Relaxed structures: RhBiSe

In RhBiSe, one Rh atom in 8 was replaced by Ru or Pt. All runs used one cell of 24 atoms, in which the atoms and the lattice relaxed.

Ru substituting for Rh in RhBiSe (P213), 1 in 8, relaxed in r2SCAN:
{"group": "R3", "cell": {"a": 8.958, "c": 21.962}, "sites": [["Bi", "3a", 0, 0, 0.3149], ["Bi", "3a", 0, 0, 0.815], ["Bi", "9b", 0.0866, 0.6724, 0.2287], ["Bi", "9b", 0.0884, 0.6729, 0.728], ["Rh", "3a", 0, 0, 0.4933], ["Rh", "9b", 0.1569, 0.3427, 0.3359], ["Rh", "9b", 0.1581, 0.3425, 0.8356], ["Ru", "3a", 0, 0, 0.9911], ["Se", "3a", 0, 0, 0.1891], ["Se", "3a", 0, 0, 0.6892], ["Se", "9b", 0.0856, 0.4147, 0.1038], ["Se", "9b", 0.0881, 0.4174, 0.6038]]}

Ru substituting for Rh in RhBiSe (P213), 1 in 8, relaxed in PBEsol:
{"group": "R3", "cell": {"a": 8.875, "c": 21.745}, "sites": [["Bi", "3a", 0, 0, 0.3156], ["Bi", "3a", 0, 0, 0.816], ["Bi", "9b", 0.0875, 0.6743, 0.2284], ["Bi", "9b", 0.0893, 0.6749, 0.7278], ["Rh", "3a", 0, 0, 0.4918], ["Rh", "9b", 0.1551, 0.3447, 0.3363], ["Rh", "9b", 0.1561, 0.3446, 0.8361], ["Ru", "3a", 0, 0, 0.9898], ["Se", "3a", 0, 0, 0.1886], ["Se", "3a", 0, 0, 0.6889], ["Se", "9b", 0.0849, 0.4152, 0.1039], ["Se", "9b", 0.0869, 0.4174, 0.6039]]}

Pt substituting for Rh in RhBiSe (P213), 1 in 8, relaxed in r2SCAN:
{"group": "R3", "cell": {"a": 8.998, "c": 22.054}, "sites": [["Bi", "3a", 0, 0, 0.3142], ["Bi", "3a", 0, 0, 0.8144], ["Bi", "9b", 0.0812, 0.672, 0.7297], ["Bi", "9b", 0.0863, 0.6725, 0.2283], ["Pt", "3a", 0, 0, 0.9948], ["Rh", "3a", 0, 0, 0.4934], ["Rh", "9b", 0.1578, 0.3419, 0.8355], ["Rh", "9b", 0.158, 0.3417, 0.335], ["Se", "3a", 0, 0, 0.1891], ["Se", "3a", 0, 0, 0.689], ["Se", "9b", 0.0822, 0.4118, 0.6031], ["Se", "9b", 0.085, 0.4142, 0.1034]]}

Pt substituting for Rh in RhBiSe (P213), 1 in 8, relaxed in PBEsol:
{"group": "R3", "cell": {"a": 8.913, "c": 21.851}, "sites": [["Bi", "3a", 0, 0, 0.1851], ["Bi", "3a", 0, 0, 0.6851], ["Bi", "9b", 0.0069, 0.7487, 0.9371], ["Bi", "9b", 0.0074, 0.7538, 0.4386], ["Pt", "3a", 0, 0, 0.0067], ["Rh", "3a", 0, 0, 0.5081], ["Rh", "9b", 0.0104, 0.4896, 0.9978], ["Rh", "9b", 0.0106, 0.4894, 0.4973], ["Se", "3a", 0, 0, 0.3115], ["Se", "3a", 0, 0, 0.8113], ["Se", "9b", 0.0026, 0.2548, 0.0635], ["Se", "9b", 0.0028, 0.2517, 0.5631]]}
